Relaxed structures: Pt

The crystal structure of Pt was changed from fcc to hcp or R-3m. The composition was held, and the atoms and the lattice relaxed within each structure's symmetry.

Pt (Fm-3m), relaxed in PBEsol (our DFT code):
{"group": "Fm-3m", "cell": {"a": 3.918}, "sites": [["Pt", "4a", 0, 0, 0]]}

Pt (Fm-3m), relaxed in MS-PBEl (VASP):
{"group": "Fm-3m", "cell": {"a": 3.906}, "sites": [["Pt", "4a", 0, 0, 0]]}

Pt (Fm-3m), relaxed in HSE06 (our DFT code):
{"group": "Fm-3m", "cell": {"a": 3.927}, "sites": [["Pt", "4a", 0, 0, 0]]}

Pt (P63/mmc), relaxed in PBEsol (our DFT code):
{"group": "P6_3/mmc", "cell": {"a": 2.725, "c": 4.709}, "sites": [["Pt", "2c", "1/3", "2/3", 0.25]]}

Pt (P63/mmc), relaxed in MS-PBEl (VASP):
{"group": "P6_3/mmc", "cell": {"a": 2.711, "c": 4.72}, "sites": [["Pt", "2c", "1/3", "2/3", 0.25]]}

Pt (P63/mmc), relaxed in HSE06 (our DFT code):
{"group": "P6_3/mmc", "cell": {"a": 2.715, "c": 4.779}, "sites": [["Pt", "2c", "1/3", "2/3", 0.25]]}

Pt (R-3m), relaxed in LDA (VASP):
{"group": "R-3m", "cell": {"a": 2.731, "c": 20.776}, "sites": [["Pt", "3a", 0, 0, 0], ["Pt", "6c", 0, 0, 0.2227]]}

Pt (R-3m), relaxed in MS-PBEl (VASP):
{"group": "R-3m", "cell": {"a": 2.727, "c": 20.91}, "sites": [["Pt", "3a", 0, 0, 0], ["Pt", "6c", 0, 0, 0.2227]]}

Pt (R-3m), relaxed in rev-vdW-DF2 (CP2K):
{"group": "R-3m", "cell": {"a": 2.772, "c": 21.079}, "sites": [["Pt", "3a", 0, 0, 0], ["Pt", "6c", 0, 0, 0.2227]]}
